Trigonal NiAuSn6 from first principles

The starting structure is a calculated one from the Alexandria database (agm003765414).

Method
r2SCAN: meta-GGA DFT (our DFT code), gave the structure
HSE06: hybrid DFT (our DFT code), relaxed for itself
PBEsol: plane-wave DFT (our DFT code), relaxed for itself
SevenNet-0: machine-learned potential, relaxed for itself

Computing times, on virtual CPUs of a shared AMD EPYC server
Method | k-points | One run
r2SCAN (our DFT code) | 7×7×7 | 88 s on 1 CPU
r2SCAN (VASP) | 7×7×7 | not given
PBEsol (our DFT code) | 7×7×7 | 71 s on 1 CPU
rSCAN (VASP) | 7×7×7 | not given
r2SCAN-L (VASP) | 7×7×7 | not given
HISS (our DFT code) | 6×6×6 | 72 s on 8 CPUs
HSE06 (our DFT code) | 6×6×6 | 70 s on 8 CPUs
SevenNet-0 | n/a | under 1 s on 1 CPU
PBEsol+DMFT (w2dynamics) | 8×8×8 | not given
One run is the wall time to compute the 8-atom cell from scratch, at fixed geometry with those k-points, plus any analysis of its bands, orbitals and charges, which differs between methods. DMFT's k-points and times are for primitive cells, which can have fewer atoms, and one run covers its bands and all the iterations of its loop.

The properties listed below are for a state with no moment on Ni. HSE06 tends to make a metal's bands too wide and its moments too large, so a GGA is often nearer to measurement. The density of states is a broadened average over interpolated bands, and can be 20% or more from the value at the Fermi level itself.

Structure
data_NiAuSn6
_symmetry_space_group_name_H-M 'R-3'
_symmetry_Int_Tables_number 148
_cell_length_a 6.406
_cell_length_b 6.406
_cell_length_c 16.198
_cell_angle_alpha 90
_cell_angle_beta 90
_cell_angle_gamma 120
loop_
_atom_site_label
_atom_site_fract_x
_atom_site_fract_y
_atom_site_fract_z
Ni1 0 0 0
Sn1 0.3652 0.064 0.0815
Au1 0 0 0.5

Properties
Property | r2SCAN | HSE06 | PBEsol | SevenNet-0
Formation energy (eV/atom) | 0.018 | −0.015 | −0.113 | −0.133
Volume per atom (Å³) | 23.99 | 23.86 | 23.46 | 24.81
Bulk modulus (GPa) | n/a | n/a | 71 | 58
Density of states at E_F (states/eV per atom) | 0.40 | 0.29 | 0.42 | n/a
Highest phonon at Γ (cm⁻¹) | n/a | n/a | 233 | 176

It has no band gap in r2SCAN. It has none in HISS or HSE06 either. Dynamical mean-field theory (PBEsol+DMFT in w2dynamics; U = 8.5 eV and J = 0.93 eV on Ni d) describes the paramagnet at 600 K. Such results depend on U and J. The paramagnet is a Fermi liquid. It has a mass enhancement of 1.0 and no large unscreened d moment.

Stability
At 0 K, PBEsol finds no imaginary vibration at the zone centre.